Relaxed structures: NbP2

Films of NbP2 with (100) faces were cut to different thicknesses. Each has the bulk's composition, and bare surfaces. The in-plane lattice was held at the bulk's, and all atoms relaxed.

The (100) surface of NbP2 (C2/m), 3.9 Å film, relaxed in PBEsol (VASP):
6
Lattice="3.241 0 0 0 7.4862 0 0 0 15.4602" pbc="T T F"
Nb 1.621 4.534 6.675
P 0 6.431 6.828
P 1.621 2.156 6.864
P 1.621 1.059 8.596
P 0 4.27 8.633
Nb 1.621 6.167 8.785

The (100) surface of NbP2 (C2/m), 7.7 Å film, relaxed in PBEsol (VASP):
12
Lattice="3.241 0 0 0 7.4862 0 0 0 19.3176" pbc="T T F"
Nb 1.621 4.444 6.571
P 1.621 2.101 6.835
P 0 6.337 6.902
P 0 4.121 8.455
P 1.621 1.211 8.822
Nb 1.621 6.137 8.899
Nb 0 2.428 10.419
P 0 7.354 10.496
P 1.621 4.444 10.863
P 1.621 2.228 12.416
P 0 6.465 12.482
Nb 0 4.121 12.747

The (100) surface of NbP2 (C2/m), 11.6 Å film, relaxed in PBEsol (VASP):
18
Lattice="3.241 0 0 0 7.4862 0 0 0 23.1751" pbc="T T F"
Nb 1.621 4.454 6.567
P 1.621 2.11 6.819
P 0 6.339 6.926
P 0 4.121 8.459
P 1.621 1.186 8.804
Nb 1.621 6.122 8.923
Nb 0 2.375 10.382
P 0 7.319 10.541
P 1.621 4.387 10.832
P 1.621 2.042 12.343
P 0 6.597 12.634
Nb 0 4.055 12.793
Nb 1.621 0.307 14.252
P 1.621 5.244 14.371
P 0 2.308 14.717
P 0 0.09 16.249
P 1.621 4.319 16.356
Nb 1.621 1.975 16.608

The (100) surface of NbP2 (C2/m), 15.4 Å film, relaxed in PBEsol (VASP):
24
Lattice="3.241 0 0 0 7.4862 0 0 0 27.0325" pbc="T T F"
Nb 1.621 4.447 6.57
P 1.621 2.099 6.804
P 0 6.334 6.92
P 0 4.117 8.46
P 1.621 1.19 8.8
Nb 1.621 6.118 8.923
Nb 0 2.378 10.378
P 0 7.318 10.527
P 1.621 4.387 10.844
P 1.621 2.045 12.352
P 0 6.58 12.611
Nb 0 4.038 12.813
Nb 1.621 0.256 14.219
P 1.621 5.2 14.422
P 0 2.249 14.68
P 0 7.393 16.189
P 1.621 4.462 16.505
Nb 1.621 1.916 16.654
Nb 0 5.662 18.11
P 0 3.104 18.232
P 1.621 0.177 18.572
P 1.621 5.446 20.112
P 0 2.195 20.228
Nb 0 7.333 20.462
